Relaxed structures: YScInN3

Shear strain was applied to YScInN3 between [010] and [001]. The strain is the decrease of the right angle between them, in hundredths of a radian. Indices refer to the conventional cell of the ordered crystal (C2/m). Only the atoms relaxed in the strained cells.

YScInN3 (C2/m), +0.75% shear strain between [010] and [001], relaxed in r2SCAN (VASP):
{"group": "P-1", "cell": {"a": 4.736, "b": 5.706, "c": 6.671, "alpha": 106.6, "beta": 90.43, "gamma": 114.38}, "sites": [["In", "2i", 0.0027, 0.0046, 0.2569], ["N", "2i", 0.1702, 0.3398, 0.5783], ["N", "2i", 0.1711, 0.3423, 0.0943], ["N", "2i", 0.4989, 0.9978, 0.265], ["Sc", "2i", 0.3363, 0.6717, 0.4203], ["Y", "2i", 0.3328, 0.6659, 0.9129]]}

YScInN3 (C2/m), +0.75% shear strain between [010] and [001], relaxed in PBEsol (VASP):
{"group": "P-1", "cell": {"a": 4.705, "b": 5.668, "c": 6.634, "alpha": 106.63, "beta": 90.43, "gamma": 114.39}, "sites": [["In", "2i", 0.0024, 0.004, 0.2567], ["N", "2i", 0.1713, 0.3419, 0.5786], ["N", "2i", 0.1729, 0.3459, 0.0956], ["N", "2i", 0.4989, 0.9978, 0.2649], ["Sc", "2i", 0.3359, 0.6709, 0.4199], ["Y", "2i", 0.333, 0.6663, 0.9129]]}

YScInN3 (C2/m), +1.5% shear strain between [010] and [001], relaxed in r2SCAN (VASP):
{"group": "P-1", "cell": {"a": 4.736, "b": 5.701, "c": 6.671, "alpha": 106.43, "beta": 90.86, "gamma": 114.27}, "sites": [["In", "2i", 0.003, 0.0046, 0.2569], ["N", "2i", 0.1706, 0.3398, 0.5783], ["N", "2i", 0.171, 0.3423, 0.0943], ["N", "2i", 0.4988, 0.9978, 0.265], ["Sc", "2i", 0.3368, 0.6718, 0.4203], ["Y", "2i", 0.3326, 0.6659, 0.9128]]}

YScInN3 (C2/m), +1.5% shear strain between [010] and [001], relaxed in PBEsol (VASP):
{"group": "P-1", "cell": {"a": 4.705, "b": 5.662, "c": 6.634, "alpha": 106.46, "beta": 90.86, "gamma": 114.27}, "sites": [["In", "2i", 0.0027, 0.004, 0.2567], ["N", "2i", 0.1716, 0.3419, 0.5786], ["N", "2i", 0.1728, 0.3459, 0.0956], ["N", "2i", 0.4989, 0.9978, 0.2649], ["Sc", "2i", 0.3365, 0.671, 0.4199], ["Y", "2i", 0.3328, 0.6663, 0.9129]]}

YScInN3 (C2/m), +2.25% shear strain between [010] and [001], relaxed in r2SCAN (VASP):
{"group": "P-1", "cell": {"a": 4.736, "b": 5.696, "c": 6.671, "alpha": 106.26, "beta": 91.29, "gamma": 114.16}, "sites": [["In", "2i", 0.0034, 0.0045, 0.2569], ["N", "2i", 0.1709, 0.3398, 0.5783], ["N", "2i", 0.1709, 0.3422, 0.0943], ["N", "2i", 0.4988, 0.9978, 0.265], ["Sc", "2i", 0.3373, 0.6718, 0.4203], ["Y", "2i", 0.3324, 0.6659, 0.9128]]}

YScInN3 (C2/m), +2.25% shear strain between [010] and [001], relaxed in PBEsol (VASP):
{"group": "P-1", "cell": {"a": 4.705, "b": 5.657, "c": 6.635, "alpha": 106.29, "beta": 91.29, "gamma": 114.16}, "sites": [["In", "2i", 0.0031, 0.004, 0.2567], ["N", "2i", 0.1719, 0.3419, 0.5785], ["N", "2i", 0.1728, 0.3458, 0.0956], ["N", "2i", 0.4989, 0.9978, 0.265], ["Sc", "2i", 0.337, 0.671, 0.4199], ["Y", "2i", 0.3326, 0.6662, 0.9128]]}
